Crystal record: Ru4NiSi5 (C2/m)

The starting structure is that of RuSi (Pm-3m), with 1/5 of the Ru replaced by Ni in one ordered arrangement.

Structure relaxed by PBEsol in a DFT program. Relaxed separately: the hybrid HSE06, the machine-learned potential SevenNet-l3i5 and r2SCAN.

Computing times, on virtual CPUs of a shared AMD EPYC server
Method | k-points | One run
PBEsol | 8×8×6 | 60 s on 1 CPU
r2SCAN | 8×8×6 | 52 s on 1 CPU
HSE06 | 8×8×6 | 48 s on 8 CPUs
SevenNet-l3i5 | n/a | under 1 s on 1 CPU
One run is the wall time to compute the 10-atom cell from scratch, at fixed geometry with those k-points, plus any analysis of its bands, orbitals and charges, which differs between methods.

The properties listed below are for a state with no moment on Ni. HSE06 tends to make a metal's bands too wide and its moments too large, so a GGA is often nearer to measurement. The density of states is a broadened average over interpolated bands, and can be 20% or more from the value at the Fermi level itself.

Property | PBEsol | HSE06 | SevenNet-l3i5 | r2SCAN
Formation energy (eV/atom) | −0.587 | −0.638 | −0.565 | −0.499
Volume per atom (Å³) | 12.14 | 12.05 | 12.57 | 12.18
Bulk modulus (GPa) | n/a | n/a | 286 | n/a
Density of states at E_F (states/eV per atom) | 0.53 | 0.35 | n/a | 0.50
Highest phonon at Γ (cm⁻¹) | 355 | n/a | 340 | 353

It has no band gap in PBEsol, and the states at the Fermi level are mainly Ru d and Ni d. It has none in HSE06 either.

At 0 K, PBEsol finds almost no stiffness against one strain.

Monoclinic, C2/m (No. 12), with a = 12.149 Å, b = 4.109 Å, c = 5.036 Å, β = 105.0°
Si 4i (0.6965, 0, 0.294), 2d (0, 1/2, 1/2), 4i (0.9041, 0, 0.092)
Ni 2b (0, 1/2, 0)
Ru 4i (0.1015, 0, 0.409), 4i (0.3007, 0, 0.196)